Relaxed structures: YLu2ScO6

One point defect at a time was put into YLu2ScO6: Lu vacancy (site 1 of 2); Lu vacancy (site 2 of 2). The perfect cell has 30 atoms. Its lattice was held, and the atoms relaxed.

YLu2ScO6 (R3), relaxed in r2SCAN:
{"group": "R3", "cell": {"a": 5.595, "c": 14.744}, "sites": [["Lu", "3a", 0, 0, 0.1439], ["Lu", "3a", 0, 0, 0.6406], ["O", "9b", 0.0052, 0.2893, 0.7518], ["O", "9b", 0.0372, 0.6817, 0.9154], ["Sc", "3a", 0, 0, 0.8536], ["Y", "3a", 0, 0, 0.3603]]}

YLu2ScO6 (R3), relaxed in PBEsol:
{"group": "R3", "cell": {"a": 5.572, "c": 14.642}, "sites": [["Lu", "3a", 0, 0, 0.1435], ["Lu", "3a", 0, 0, 0.6402], ["O", "9b", 0.0046, 0.2884, 0.7518], ["O", "9b", 0.0384, 0.6824, 0.9155], ["Sc", "3a", 0, 0, 0.8538], ["Y", "3a", 0, 0, 0.3604]]}

YLu2ScO6 (R3), relaxed in r2SCAN+D3(BJ)-ATM:
{"group": "R3", "cell": {"a": 5.586, "c": 14.696}, "sites": [["Lu", "3a", 0, 0, 0.3596], ["Lu", "3a", 0, 0, 0.8563], ["O", "9b", 0.0152, 0.704, 0.7512], ["O", "9b", 0.0494, 0.3775, 0.9149], ["Sc", "3a", 0, 0, 0.1463], ["Y", "3a", 0, 0, 0.6396]]}

A neutral Lu vacancy (site 1 of 2) in YLu2ScO6 (R3), 30-atom cell, spin-polarized, relaxed in r2SCAN:
29
Lattice="-2.7974 4.8452 0 2.7974 4.8452 0 0 0 -14.7437" pbc="T T T"
Lu 0 3.23 -14.072
O 0.934 5.099 -13.524
O -1.646 6.332 -13.524
O 0.712 7.95 -13.524
Sc 0 0 -12.552
Lu 0 6.46 -11.913
O -0.793 1.4 -11.138
O 1.982 3.459 -11.138
O -1.189 4.832 -11.138
Y 0 3.23 -10.155
Lu 0 0 -9.385
O 0.92 1.803 -8.625
O -1.695 3.147 -8.625
O 0.776 4.74 -8.625
Sc 0 6.46 -7.669
Lu 0 3.23 -6.97
O -0.859 5.072 -6.242
O 1.632 6.411 -6.242
O -0.773 7.898 -6.242
Y 0 0 -5.02
Lu 0 6.46 -4.64
O 0.872 1.65 -3.77
O -1.804 3.265 -3.77
O 0.932 4.775 -3.77
Sc 0 3.23 -2.933
O -0.71 2.091 -1.139
O 1.342 3.185 -1.139
O -0.632 4.415 -1.139
Y 0 6.46 -0.417

A neutral Lu vacancy (site 1 of 2) in YLu2ScO6 (R3), 30-atom cell, spin-polarized, relaxed in PBEsol:
29
Lattice="-2.7862 4.8259 0 2.7862 4.8259 0 0 0 -14.6418" pbc="T T T"
Lu 0 3.217 -14.11
O 0.915 5.045 -13.385
O -1.661 6.337 -13.385
O 0.746 7.922 -13.385
Sc 0 0 -12.462
Lu 0 6.435 -11.828
O -1.196 4.841 -11.004
O 1.978 6.196 -11.004
O -0.782 8.267 -11.004
Y 0 3.217 -10.118
Lu 0 0 -9.315
O 0.91 1.812 -8.542
O -1.672 3.132 -8.542
O 0.762 4.708 -8.542
Sc 0 6.435 -7.652
Lu 0 3.217 -6.923
O -0.86 5.065 -6.199
O 1.616 6.375 -6.199
O -0.756 7.864 -6.199
Y 0 0 -4.989
Lu 0 6.435 -4.617
O 0.854 1.664 -3.786
O -1.772 3.255 -3.786
O 0.918 4.734 -3.786
Sc 0 3.217 -2.819
O -0.806 2.066 -1.178
O 1.4 3.095 -1.178
O -0.594 4.491 -1.178
Y 0 6.435 -0.409

A neutral Lu vacancy (site 1 of 2) in YLu2ScO6 (R3), 30-atom cell, spin-polarized, relaxed in r2SCAN+D3(BJ)-ATM:
29
Lattice="-2.793 4.8375 0 2.793 4.8375 0 0 0 -14.6964" pbc="T T T"
Lu 0 3.225 -14.028
O 0.934 5.093 -13.485
O -1.642 6.32 -13.485
O 0.709 7.937 -13.485
Sc 0 0 -12.522
Lu 0 6.45 -11.88
O -0.791 1.398 -11.104
O 1.978 3.454 -11.104
O -1.187 4.823 -11.104
Y 0 3.225 -10.128
Lu 0 0 -9.357
O 0.919 1.801 -8.597
O -1.693 3.141 -8.597
O 0.774 4.733 -8.597
Sc 0 6.45 -7.647
Lu 0 3.225 -6.947
O -0.859 5.064 -6.219
O 1.63 6.399 -6.219
O -0.771 7.888 -6.219
Y 0 0 -4.997
Lu 0 6.45 -4.622
O 0.873 1.646 -3.747
O -1.804 3.258 -3.747
O 0.931 4.771 -3.747
Sc 0 3.225 -2.912
O -0.701 2.075 -1.136
O 1.347 3.194 -1.136
O -0.646 4.407 -1.136
Y 0 6.45 -0.431

A neutral Lu vacancy (site 2 of 2) in YLu2ScO6 (R3), 30-atom cell, spin-polarized, relaxed in r2SCAN:
29
Lattice="-2.7974 4.8452 0 2.7974 4.8452 0 0 0 -14.7437" pbc="T T T"
Lu 0 3.23 -14.31
O 0.924 5.058 -13.592
O -1.676 6.361 -13.592
O 0.752 7.961 -13.592
Sc 0 0 -12.506
Lu 0 6.46 -12.078
O -0.807 1.524 -11.356
O 1.881 3.384 -11.356
O -1.074 4.782 -11.356
Y 0 3.23 -10.205
O 1.08 2.106 -8.528
O -1.514 2.857 -8.528
O 0.434 4.727 -8.528
Sc 0 6.46 -7.548
Lu 0 3.23 -6.938
O -0.784 5.055 -6.07
O 1.609 6.484 -6.07
O -0.825 7.841 -6.07
Y 0 0 -5.236
Lu 0 6.46 -4.443
O 0.794 1.5 -3.61
O -1.895 3.407 -3.61
O 1.101 4.783 -3.61
Sc 0 3.23 -2.714
Lu 0 0 -2.06
O -0.761 1.838 -1.247
O 1.586 3.267 -1.247
O -0.825 4.585 -1.247
Y 0 6.46 -0.468

A neutral Lu vacancy (site 2 of 2) in YLu2ScO6 (R3), 30-atom cell, spin-polarized, relaxed in PBEsol:
29
Lattice="-2.7862 4.8259 0 2.7862 4.8259 0 0 0 -14.6418" pbc="T T T"
Lu 0 3.217 -14.177
O 0.935 5.059 -13.526
O -1.659 6.313 -13.526
O 0.724 7.932 -13.526
Sc 0 0 -12.412
Lu 0 6.435 -12.007
O -0.794 1.544 -11.317
O 1.846 3.366 -11.317
O -1.052 4.742 -11.317
Y 0 3.217 -10.124
O 1.101 2.128 -8.47
O -1.494 2.808 -8.47
O 0.393 4.715 -8.47
Sc 0 6.435 -7.504
Lu 0 3.217 -6.906
O -0.773 5.029 -6.006
O 1.604 6.467 -6.006
O -0.831 7.807 -6.006
Y 0 0 -5.193
Lu 0 6.435 -4.403
O 0.791 1.487 -3.567
O -1.894 3.398 -3.567
O 1.103 4.767 -3.567
Sc 0 3.217 -2.686
Lu 0 0 -2.026
O -0.746 1.838 -1.223
O 1.568 3.261 -1.223
O -0.822 4.554 -1.223
Y 0 6.435 -0.484

A neutral Lu vacancy (site 2 of 2) in YLu2ScO6 (R3), 30-atom cell, spin-polarized, relaxed in r2SCAN+D3(BJ)-ATM:
29
Lattice="-2.793 4.8375 0 2.793 4.8375 0 0 0 -14.6964" pbc="T T T"
Lu 0 3.225 -14.257
O 0.925 5.053 -13.55
O -1.673 6.347 -13.55
O 0.747 7.95 -13.55
Sc 0 0 -12.466
Lu 0 6.45 -12.038
O -0.806 1.52 -11.317
O 1.88 3.379 -11.317
O -1.073 4.776 -11.317
Y 0 3.225 -10.174
O 1.07 2.09 -8.502
O -1.518 2.866 -8.502
O 0.448 4.719 -8.502
Sc 0 6.45 -7.53
Lu 0 3.225 -6.916
O -0.782 5.048 -6.053
O 1.605 6.474 -6.053
O -0.823 7.828 -6.053
Y 0 0 -5.222
Lu 0 6.45 -4.427
O 0.792 1.498 -3.598
O -1.892 3.403 -3.598
O 1.1 4.775 -3.598
Sc 0 3.225 -2.704
Lu 0 0 -2.051
O -0.758 1.836 -1.24
O 1.582 3.263 -1.24
O -0.824 4.576 -1.24
Y 0 6.45 -0.47
